TiMnPb2Si2 (C2/m)

TiMnPb2Si2 was derived from NbMnPb2Si2 (C2/m; itself made from CrSi2 by substitution) by replacing Nb by Ti.

The geometry is from PBEsol (GPAW, 550 eV cutoff) under symmetry constraints. Single-point runs followed with SCAN (VASP).

Computing times, on virtual CPUs of a shared server
Method | k-points | One run
PBEsol (GPAW) | 10×10×5 | 3 min on 8 CPUs
SCAN (VASP) | 10×10×5 | not given
One run is the wall time to compute the 6-atom cell from scratch, at fixed geometry with those k-points, plus any analysis of its bands, orbitals and charges, which differs between methods.

A machine-learned potential finds that this structure, once disturbed, distorts and gains at least 151 meV per atom. The density of states is a broadened average over interpolated bands, and can be 20% or more from the value at the Fermi level itself. The formation energy's elemental references include antiferromagnetic fcc Mn. The spins were started parallel, and another order may lie lower.

The crystal is monoclinic (C2/m). Its primitive cell in extended XYZ format, in Å:
6
Lattice="4.4492 -1.7728 0.0845 4.4492 1.7728 0.0845 -2.3998 0 7.2359" pbc="T T T"
Si 1.382 0 4.408
Si 5.116 0 2.997
Mn 0 0 0
Ti -1.2 0 3.618
Pb 3.865 0 6.05
Pb 2.633 0 1.355

In PBEsol it is unstable against its elements.

Property | Method and value
Formation energy (eV/atom) | PBEsol gives 0.190
Spin moment per atom (μB) | PBEsol gives 0.56, SCAN gives 0.61
Volume per atom (Å³) | PBEsol gives 19.14
Density of states at E_F (states/eV per atom) | PBEsol gives 0.70, SCAN gives 0.52

It has no band gap in PBEsol, and the states at the Fermi level are mainly Mn d and Ti d. The machine-learned potential PET-OMat-S has no result, as it relaxes the parent to another structure.